Relaxed structures: NbMoAuAl5

In NbMoAuAl5, every Nb atom was replaced by Ti, Ta or W. Each began in the structure of NbMoAuAl5, and the atoms and the lattice relaxed within its symmetry.

NbMoAuAl5 (Pmm2), relaxed in WC (GPAW):
{"group": "Pmm2", "cell": {"a": 3.719, "b": 3.807, "c": 8.792}, "sites": [["Al", "1a", 0, 0, 0.5128], ["Al", "1b", 0, 0.5, 0.2445], ["Al", "1c", 0.5, 0, 0.2463], ["Al", "1c", 0.5, 0, 0.7535], ["Al", "1d", 0.5, 0.5, 0.9868], ["Au", "1b", 0, 0.5, 0.7533], ["Mo", "1a", 0, 0, 0.0144], ["Nb", "1d", 0.5, 0.5, 0.4885]]}

NbMoAuAl5 (Pmm2), relaxed in r2SCAN+D3(BJ)+SOC (our DFT code):
{"group": "Pmm2", "cell": {"a": 3.699, "b": 3.792, "c": 8.728}, "sites": [["Al", "1a", 0, 0, 0.5129], ["Al", "1b", 0, 0.5, 0.2441], ["Al", "1c", 0.5, 0, 0.2459], ["Al", "1c", 0.5, 0, 0.7541], ["Al", "1d", 0.5, 0.5, 0.9872], ["Au", "1b", 0, 0.5, 0.7535], ["Mo", "1a", 0, 0, 0.0135], ["Nb", "1d", 0.5, 0.5, 0.4888]]}

NbMoAuAl5 (Pmm2), relaxed in r2SCAN-L (VASP):
{"group": "Pmm2", "cell": {"a": 3.722, "b": 3.81, "c": 8.802}, "sites": [["Al", "1a", 0, 0, 0.5136], ["Al", "1b", 0, 0.5, 0.2441], ["Al", "1c", 0.5, 0, 0.2456], ["Al", "1c", 0.5, 0, 0.7543], ["Al", "1d", 0.5, 0.5, 0.9866], ["Au", "1b", 0, 0.5, 0.7531], ["Mo", "1a", 0, 0, 0.0148], ["Nb", "1d", 0.5, 0.5, 0.4878]]}

NbMoAuAl5 (Pmm2), relaxed in LDA (SIESTA):
{"group": "Pmm2", "cell": {"a": 3.684, "b": 3.772, "c": 8.708}, "sites": [["Al", "1a", 0, 0, 0.5133], ["Al", "1b", 0, 0.5, 0.2446], ["Al", "1c", 0.5, 0, 0.2465], ["Al", "1c", 0.5, 0, 0.7535], ["Al", "1d", 0.5, 0.5, 0.987], ["Au", "1b", 0, 0.5, 0.7529], ["Mo", "1a", 0, 0, 0.0139], ["Nb", "1d", 0.5, 0.5, 0.4883]]}

TiMoAuAl5 (Pmm2), relaxed in PBEsol (our DFT code):
{"group": "Pmm2", "cell": {"a": 3.684, "b": 3.835, "c": 8.663}, "sites": [["Al", "1a", 0, 0, 0.5105], ["Al", "1b", 0, 0.5, 0.2479], ["Al", "1c", 0.5, 0, 0.247], ["Al", "1c", 0.5, 0, 0.755], ["Al", "1d", 0.5, 0.5, 0.9893], ["Au", "1b", 0, 0.5, 0.7484], ["Mo", "1a", 0, 0, 0.0113], ["Ti", "1d", 0.5, 0.5, 0.4906]]}

TiMoAuAl5 (Pmm2), relaxed in r2SCAN-L (VASP):
{"group": "Pmm2", "cell": {"a": 3.699, "b": 3.842, "c": 8.679}, "sites": [["Al", "1a", 0, 0, 0.5077], ["Al", "1b", 0, 0.5, 0.2475], ["Al", "1c", 0.5, 0, 0.2469], ["Al", "1c", 0.5, 0, 0.7553], ["Al", "1d", 0.5, 0.5, 0.9928], ["Au", "1b", 0, 0.5, 0.7478], ["Mo", "1a", 0, 0, 0.0124], ["Ti", "1d", 0.5, 0.5, 0.4896]]}

TiMoAuAl5 (Pmm2), relaxed in HSE06 (our DFT code):
{"group": "Pmm2", "cell": {"a": 3.665, "b": 3.844, "c": 8.746}, "sites": [["Al", "1a", 0, 0, 0.5099], ["Al", "1b", 0, 0.5, 0.2473], ["Al", "1c", 0.5, 0, 0.2455], ["Al", "1c", 0.5, 0, 0.7567], ["Al", "1d", 0.5, 0.5, 0.9901], ["Au", "1b", 0, 0.5, 0.7494], ["Mo", "1a", 0, 0, 0.0126], ["Ti", "1d", 0.5, 0.5, 0.4885]]}

TaMoAuAl5 (Pmm2), relaxed in PBEsol (our DFT code):
{"group": "Pmm2", "cell": {"a": 3.717, "b": 3.801, "c": 8.73}, "sites": [["Al", "1a", 0, 0, 0.5127], ["Al", "1b", 0, 0.5, 0.245], ["Al", "1c", 0.5, 0, 0.2465], ["Al", "1c", 0.5, 0, 0.7536], ["Al", "1d", 0.5, 0.5, 0.9865], ["Au", "1b", 0, 0.5, 0.7527], ["Mo", "1a", 0, 0, 0.014], ["Ta", "1d", 0.5, 0.5, 0.489]]}

TaMoAuAl5 (Pmm2), relaxed in r2SCAN-L (VASP):
{"group": "Pmm2", "cell": {"a": 3.727, "b": 3.809, "c": 8.77}, "sites": [["Al", "1a", 0, 0, 0.5133], ["Al", "1b", 0, 0.5, 0.2448], ["Al", "1c", 0.5, 0, 0.246], ["Al", "1c", 0.5, 0, 0.7541], ["Al", "1d", 0.5, 0.5, 0.9864], ["Au", "1b", 0, 0.5, 0.7526], ["Mo", "1a", 0, 0, 0.0152], ["Ta", "1d", 0.5, 0.5, 0.4877]]}

TaMoAuAl5 (Pmm2), relaxed in HSE06 (our DFT code):
{"group": "Pmm2", "cell": {"a": 3.716, "b": 3.796, "c": 8.799}, "sites": [["Al", "1a", 0, 0, 0.5133], ["Al", "1b", 0, 0.5, 0.2442], ["Al", "1c", 0.5, 0, 0.2454], ["Al", "1c", 0.5, 0, 0.754], ["Al", "1d", 0.5, 0.5, 0.9853], ["Au", "1b", 0, 0.5, 0.7532], ["Mo", "1a", 0, 0, 0.0161], ["Ta", "1d", 0.5, 0.5, 0.4886]]}

WMoAuAl5 (Pmm2), relaxed in PBEsol (our DFT code):
{"group": "Pmm2", "cell": {"a": 3.72, "b": 3.728, "c": 8.653}, "sites": [["Al", "1a", 0, 0, 0.4879], ["Al", "1b", 0, 0.5, 0.2506], ["Al", "1b", 0, 0.5, 0.7497], ["Al", "1c", 0.5, 0, 0.7496], ["Al", "1d", 0.5, 0.5, 0.0131], ["Au", "1c", 0.5, 0, 0.2501], ["Mo", "1a", 0, 0, 0.9827], ["W", "1d", 0.5, 0.5, 0.5163]]}

WMoAuAl5 (Pmm2), relaxed in WC (GPAW):
{"group": "Pmm2", "cell": {"a": 3.728, "b": 3.736, "c": 8.685}, "sites": [["Al", "1a", 0, 0, 0.4882], ["Al", "1b", 0, 0.5, 0.2507], ["Al", "1b", 0, 0.5, 0.7498], ["Al", "1c", 0.5, 0, 0.7495], ["Al", "1d", 0.5, 0.5, 0.0129], ["Au", "1c", 0.5, 0, 0.25], ["Mo", "1a", 0, 0, 0.9822], ["W", "1d", 0.5, 0.5, 0.5168]]}

WMoAuAl5 (Pmm2), relaxed in r2SCAN+D3(BJ)+SOC (our DFT code):
{"group": "Pmm2", "cell": {"a": 3.711, "b": 3.717, "c": 8.607}, "sites": [["Al", "1a", 0, 0, 0.4882], ["Al", "1b", 0, 0.5, 0.2505], ["Al", "1b", 0, 0.5, 0.7496], ["Al", "1c", 0.5, 0, 0.7496], ["Al", "1d", 0.5, 0.5, 0.0129], ["Au", "1c", 0.5, 0, 0.2502], ["Mo", "1a", 0, 0, 0.9828], ["W", "1d", 0.5, 0.5, 0.5161]]}

WMoAuAl5 (Pmm2), relaxed in r2SCAN-L (VASP):
{"group": "Pmm2", "cell": {"a": 3.728, "b": 3.742, "c": 8.688}, "sites": [["Al", "1a", 0, 0, 0.4884], ["Al", "1b", 0, 0.5, 0.252], ["Al", "1b", 0, 0.5, 0.7494], ["Al", "1c", 0.5, 0, 0.7488], ["Al", "1d", 0.5, 0.5, 0.0134], ["Au", "1c", 0.5, 0, 0.2496], ["Mo", "1a", 0, 0, 0.9812], ["W", "1d", 0.5, 0.5, 0.5171]]}

WMoAuAl5 (Pmm2), relaxed in HSE06 (our DFT code):
{"group": "Pmm2", "cell": {"a": 3.718, "b": 3.726, "c": 8.694}, "sites": [["Al", "1a", 0, 0, 0.4882], ["Al", "1b", 0, 0.5, 0.2507], ["Al", "1b", 0, 0.5, 0.7498], ["Al", "1c", 0.5, 0, 0.7497], ["Al", "1d", 0.5, 0.5, 0.0128], ["Au", "1c", 0.5, 0, 0.2501], ["Mo", "1a", 0, 0, 0.9813], ["W", "1d", 0.5, 0.5, 0.5174]]}

WMoAuAl5 (Pmm2), relaxed in LDA (SIESTA):
{"group": "Pmm2", "cell": {"a": 3.693, "b": 3.701, "c": 8.607}, "sites": [["Al", "1a", 0, 0, 0.4881], ["Al", "1b", 0, 0.5, 0.2506], ["Al", "1b", 0, 0.5, 0.7497], ["Al", "1c", 0.5, 0, 0.7495], ["Al", "1d", 0.5, 0.5, 0.013], ["Au", "1c", 0.5, 0, 0.25], ["Mo", "1a", 0, 0, 0.9825], ["W", "1d", 0.5, 0.5, 0.5165]]}
